Relaxed structures: Ag3In

In Ag3In, every In atom was replaced by Ga or Cd. Each began in the structure of Ag3In, and the atoms and the lattice relaxed within its symmetry.

Ag3In (Pm-3m), relaxed in optPBE-vdW (VASP):
{"group": "Pm-3m", "cell": {"a": 4.257}, "sites": [["Ag", "3c", 0, 0.5, 0.5], ["In", "1a", 0, 0, 0]]}

Ag3In (Pm-3m), relaxed in HSE03 (VASP):
{"group": "Pm-3m", "cell": {"a": 4.217}, "sites": [["Ag", "3c", 0, 0.5, 0.5], ["In", "1a", 0, 0, 0]]}

Ag3In (Pm-3m), relaxed in HSE06 (VASP):
{"group": "Pm-3m", "cell": {"a": 4.21}, "sites": [["Ag", "3c", 0, 0.5, 0.5], ["In", "1a", 0, 0, 0]]}

Ag3Ga (Pm-3m), relaxed in optPBE-vdW (VASP):
{"group": "Pm-3m", "cell": {"a": 4.148}, "sites": [["Ag", "3c", 0, 0.5, 0.5], ["Ga", "1a", 0, 0, 0]]}

Ag3Ga (Pm-3m), relaxed in HSE06 (VASP):
{"group": "Pm-3m", "cell": {"a": 4.108}, "sites": [["Ag", "3c", 0, 0.5, 0.5], ["Ga", "1a", 0, 0, 0]]}

Ag3Cd (Pm-3m), relaxed in optPBE-vdW (VASP):
{"group": "Pm-3m", "cell": {"a": 4.221}, "sites": [["Ag", "3c", 0, 0.5, 0.5], ["Cd", "1a", 0, 0, 0]]}

Ag3Cd (Pm-3m), relaxed in HSE03 (VASP):
{"group": "Pm-3m", "cell": {"a": 4.195}, "sites": [["Ag", "3c", 0, 0.5, 0.5], ["Cd", "1a", 0, 0, 0]]}

Ag3Cd (Pm-3m), held on the lattice of Ag3In, relaxed in r2SCAN (VASP):
{"group": "Pm-3m", "cell": {"a": 4.191}, "sites": [["Ag", "3c", 0, 0.5, 0.5], ["Cd", "1a", 0, 0, 0]]}

Ag3Cd (Pm-3m), held on the lattice of Ag3In, relaxed in PBEsol (VASP):
{"group": "Pm-3m", "cell": {"a": 4.14}, "sites": [["Ag", "3c", 0, 0.5, 0.5], ["Cd", "1a", 0, 0, 0]]}

Ag3Cd (Pm-3m), held on the lattice of Ag3In, relaxed in optPBE-vdW (VASP):
{"group": "Pm-3m", "cell": {"a": 4.257}, "sites": [["Ag", "3c", 0, 0.5, 0.5], ["Cd", "1a", 0, 0, 0]]}

Ag3Cd (Pm-3m), held on the lattice of Ag3In, relaxed in HSE06 (VASP):
{"group": "Pm-3m", "cell": {"a": 4.21}, "sites": [["Ag", "3c", 0, 0.5, 0.5], ["Cd", "1a", 0, 0, 0]]}
